Relaxed structures: ThNiAl

Films of ThNiAl with (10-10) faces were cut to different thicknesses. Each has the bulk's composition, and bare surfaces. The in-plane lattice was held at the bulk's, and all atoms relaxed.

ThNiAl (P-62m), relaxed in r2SCAN:
{"group": "P-62m", "cell": {"a": 7.017, "c": 4.075}, "sites": [["Al", "3g", 0, 0.2274, 0.5], ["Ni", "1a", 0, 0, 0], ["Ni", "2d", "1/3", "2/3", 0.5], ["Th", "3f", 0, 0.5767, 0]]}

ThNiAl (P-62m), relaxed in PBEsol:
{"group": "P-62m", "cell": {"a": 6.926, "c": 4.07}, "sites": [["Al", "3g", 0, 0.2303, 0.5], ["Ni", "1a", 0, 0, 0], ["Ni", "2d", "1/3", "2/3", 0.5], ["Th", "3f", 0, 0.5777, 0]]}

The (10-10) surface of ThNiAl (P-62m), 6.0 Å film, relaxed in r2SCAN:
9
Lattice="7.0171 0 0 0 4.0744 0 0 0 18.0741" pbc="T T F"
Th 5.006 0 6.619
Ni 6.916 2.037 7.278
Al 2.684 2.037 7.635
Th 0.629 0 9.037
Ni 3.655 0 9.037
Al 5.098 2.037 9.037
Al 2.684 2.037 10.439
Ni 6.916 2.037 10.796
Th 5.006 0 11.455

The (10-10) surface of ThNiAl (P-62m), 6.0 Å film, relaxed in PBEsol:
9
Lattice="6.9267 0 0 0 4.069 0 0 0 18.0741" pbc="T T F"
Th 4.963 0 6.64
Ni 6.828 2.035 7.286
Al 2.629 2.035 7.621
Th 0.615 0 9.037
Ni 3.605 0 9.037
Al 5.035 2.035 9.037
Al 2.629 2.035 10.453
Ni 6.828 2.035 10.788
Th 4.963 0 11.435

The (10-10) surface of ThNiAl (P-62m), 12.0 Å film, relaxed in r2SCAN:
18
Lattice="7.0171 0 0 0 4.0744 0 0 0 24.0821" pbc="T T F"
Th 4.992 0 6.575
Ni 6.861 2.037 7.234
Al 2.676 2.037 7.579
Th 0.6 0 8.976
Ni 3.571 0 9.015
Al 5.107 2.037 9.02
Al 2.736 2.037 10.361
Ni 0.01 2.037 11.024
Th 5.023 0 11.582
Th 1.515 0 12.501
Ni 3.519 2.037 13.058
Al 6.245 2.037 13.721
Ni 0.062 0 15.067
Th 4.108 0 15.106
Al 1.599 2.037 15.062
Al 6.185 2.037 16.503
Ni 3.352 2.037 16.848
Th 1.483 0 17.507

The (10-10) surface of ThNiAl (P-62m), 12.0 Å film, relaxed in PBEsol:
18
Lattice="6.9267 0 0 0 4.069 0 0 0 24.0821" pbc="T T F"
Th 4.956 0 6.637
Ni 6.791 2.035 7.287
Al 2.619 2.035 7.591
Th 0.593 0 9.018
Ni 3.523 0 9.048
Al 5.052 2.035 9.062
Al 2.686 2.035 10.397
Ni 0.004 2.035 11.043
Th 4.947 0 11.583
Th 1.484 0 12.499
Ni 3.468 2.035 13.039
Al 6.149 2.035 13.685
Ni 0.06 0 15.034
Al 1.588 2.035 15.02
Th 4.056 0 15.064
Al 6.083 2.035 16.491
Ni 3.327 2.035 16.795
Th 1.493 0 17.445

The (10-10) surface of ThNiAl (P-62m), 18.0 Å film, relaxed in r2SCAN:
27
Lattice="7.0171 0 0 0 4.0744 0 0 0 30.0901" pbc="T T F"
Th 4.986 0 6.535
Ni 6.858 2.037 7.195
Al 2.672 2.037 7.546
Th 0.595 0 8.94
Ni 3.567 0 8.983
Al 5.104 2.037 8.98
Al 2.728 2.037 10.323
Ni 0.006 2.037 11.017
Th 5.009 0 11.537
Th 1.503 0 12.463
Ni 3.516 2.037 13.045
Al 6.237 2.037 13.66
Ni 0.005 0 15.045
Th 4.056 0 15.045
Al 1.599 2.037 15.045
Al 6.237 2.037 16.43
Ni 3.516 2.037 17.045
Th 1.503 0 17.628
Th 5.009 0 18.553
Ni 0.006 2.037 19.073
Al 2.728 2.037 19.767
Ni 3.567 0 21.107
Al 5.104 2.037 21.11
Th 0.595 0 21.15
Al 2.672 2.037 22.544
Ni 6.858 2.037 22.895
Th 4.986 0 23.555

The (10-10) surface of ThNiAl (P-62m), 18.0 Å film, relaxed in PBEsol:
27
Lattice="6.9267 0 0 0 4.069 0 0 0 30.0901" pbc="T T F"
Th 4.954 0 6.636
Ni 6.79 2.035 7.288
Al 2.617 2.035 7.598
Th 0.591 0 9.023
Ni 3.523 0 9.052
Al 5.051 2.035 9.062
Al 2.68 2.035 10.398
Ni 0.002 2.035 11.069
Th 4.935 0 11.577
Th 1.474 0 12.5
Ni 3.466 2.035 13.067
Al 6.14 2.035 13.661
Ni 0.001 0 15.045
Th 4.004 0 15.045
Al 1.594 2.035 15.045
Al 6.14 2.035 16.429
Ni 3.466 2.035 17.023
Th 1.474 0 17.59
Th 4.935 0 18.513
Ni 0.002 2.035 19.021
Al 2.68 2.035 19.692
Ni 3.523 0 21.038
Al 5.051 2.035 21.028
Th 0.591 0 21.067
Al 2.617 2.035 22.492
Ni 6.79 2.035 22.802
Th 4.954 0 23.454
